Relaxed structures: NbRuCu

In NbRuCu, every Nb atom was replaced by Ti, Mo or W. Each began in the structure of NbRuCu, and the atoms and the lattice relaxed within its symmetry.

NbRuCu (I4mm), relaxed in PBEsol (GPAW):
{"group": "I4mm", "cell": {"a": 3.228, "c": 8.229}, "sites": [["Cu", "2a", 0, 0, 0.3293], ["Nb", "2a", 0, 0, 0.9995], ["Ru", "2a", 0, 0, 0.6603]]}

NbRuCu (I4mm), relaxed in SG4 (VASP):
{"group": "I4mm", "cell": {"a": 3.226, "c": 8.244}, "sites": [["Cu", "2a", 0, 0, 0.3291], ["Nb", "2a", 0, 0, 0.9994], ["Ru", "2a", 0, 0, 0.6606]]}

NbRuCu (I4mm), relaxed in AM05 (VASP):
{"group": "I4mm", "cell": {"a": 3.228, "c": 8.241}, "sites": [["Cu", "2a", 0, 0, 0.3288], ["Nb", "2a", 0, 0, 0.9994], ["Ru", "2a", 0, 0, 0.6609]]}

NbRuCu (I4mm), relaxed in r2SCAN+rVV10 (VASP):
{"group": "I4mm", "cell": {"a": 3.249, "c": 8.284}, "sites": [["Cu", "2a", 0, 0, 0.3287], ["Nb", "2a", 0, 0, 0.9987], ["Ru", "2a", 0, 0, 0.6617]]}

TiRuCu (I4mm), relaxed in PBEsol (GPAW):
{"group": "I4mm", "cell": {"a": 3.11, "c": 8.41}, "sites": [["Cu", "2a", 0, 0, 0.33], ["Ru", "2a", 0, 0, 0.6569], ["Ti", "2a", 0, 0, 0.0021]]}

TiRuCu (I4mm), relaxed in AM05 (VASP):
{"group": "I4mm", "cell": {"a": 3.1, "c": 8.417}, "sites": [["Cu", "2a", 0, 0, 0.3299], ["Ru", "2a", 0, 0, 0.6567], ["Ti", "2a", 0, 0, 0.0024]]}

TiRuCu (I4mm), relaxed in r2SCAN+rVV10 (VASP):
{"group": "I4mm", "cell": {"a": 3.116, "c": 8.462}, "sites": [["Cu", "2a", 0, 0, 0.3301], ["Ru", "2a", 0, 0, 0.657], ["Ti", "2a", 0, 0, 0.002]]}

MoRuCu (I4mm), relaxed in PBEsol (GPAW):
{"group": "I4mm", "cell": {"a": 3.12, "c": 8.305}, "sites": [["Cu", "2a", 0, 0, 0.3287], ["Mo", "2a", 0, 0, 0.9978], ["Ru", "2a", 0, 0, 0.6627]]}

MoRuCu (I4mm), relaxed in AM05 (VASP):
{"group": "I4mm", "cell": {"a": 3.107, "c": 8.307}, "sites": [["Cu", "2a", 0, 0, 0.3285], ["Mo", "2a", 0, 0, 0.998], ["Ru", "2a", 0, 0, 0.6626]]}

MoRuCu (I4mm), relaxed in r2SCAN+rVV10 (VASP):
{"group": "I4mm", "cell": {"a": 3.127, "c": 8.343}, "sites": [["Cu", "2a", 0, 0, 0.3287], ["Mo", "2a", 0, 0, 0.9977], ["Ru", "2a", 0, 0, 0.6626]]}

WRuCu (I4mm), relaxed in PBEsol (GPAW):
{"group": "I4mm", "cell": {"a": 3.124, "c": 8.344}, "sites": [["Cu", "2a", 0, 0, 0.3289], ["Ru", "2a", 0, 0, 0.6628], ["W", "2a", 0, 0, 0.9974]]}

WRuCu (I4mm), relaxed in SG4 (VASP):
{"group": "I4mm", "cell": {"a": 3.121, "c": 8.364}, "sites": [["Cu", "2a", 0, 0, 0.3288], ["Ru", "2a", 0, 0, 0.6631], ["W", "2a", 0, 0, 0.9973]]}

WRuCu (I4mm), relaxed in AM05 (VASP):
{"group": "I4mm", "cell": {"a": 3.103, "c": 8.344}, "sites": [["Cu", "2a", 0, 0, 0.329], ["Ru", "2a", 0, 0, 0.6622], ["W", "2a", 0, 0, 0.998]]}

WRuCu (I4mm), relaxed in r2SCAN+rVV10 (VASP):
{"group": "I4mm", "cell": {"a": 3.117, "c": 8.383}, "sites": [["Cu", "2a", 0, 0, 0.3295], ["Ru", "2a", 0, 0, 0.662], ["W", "2a", 0, 0, 0.9977]]}

WRuCu (I4mm), held on the lattice of NbRuCu, spin-polarized, relaxed in r2SCAN (VASP):
{"group": "I4mm", "cell": {"a": 3.247, "c": 8.283}, "sites": [["Cu", "2a", 0, 0, 0.3301], ["Ru", "2a", 0, 0, 0.6598], ["W", "2a", 0, 0, 0.9992]]}

WRuCu (I4mm), held on the lattice of NbRuCu, spin-polarized, relaxed in PBEsol (GPAW):
{"group": "I4mm", "cell": {"a": 3.228, "c": 8.229}, "sites": [["Cu", "2a", 0, 0, 0.3296], ["Ru", "2a", 0, 0, 0.6601], ["W", "2a", 0, 0, 0.9994]]}

WRuCu (I4mm), held on the lattice of NbRuCu, spin-polarized, relaxed in AM05 (VASP):
{"group": "I4mm", "cell": {"a": 3.228, "c": 8.241}, "sites": [["Cu", "2a", 0, 0, 0.3298], ["Ru", "2a", 0, 0, 0.6586], ["W", "2a", 0, 0, 0.0007]]}

WRuCu (I4mm), held on the lattice of NbRuCu, spin-polarized, relaxed in r2SCAN+rVV10 (VASP):
{"group": "I4mm", "cell": {"a": 3.249, "c": 8.284}, "sites": [["Cu", "2a", 0, 0, 0.3302], ["Ru", "2a", 0, 0, 0.6588], ["W", "2a", 0, 0, 0.0001]]}
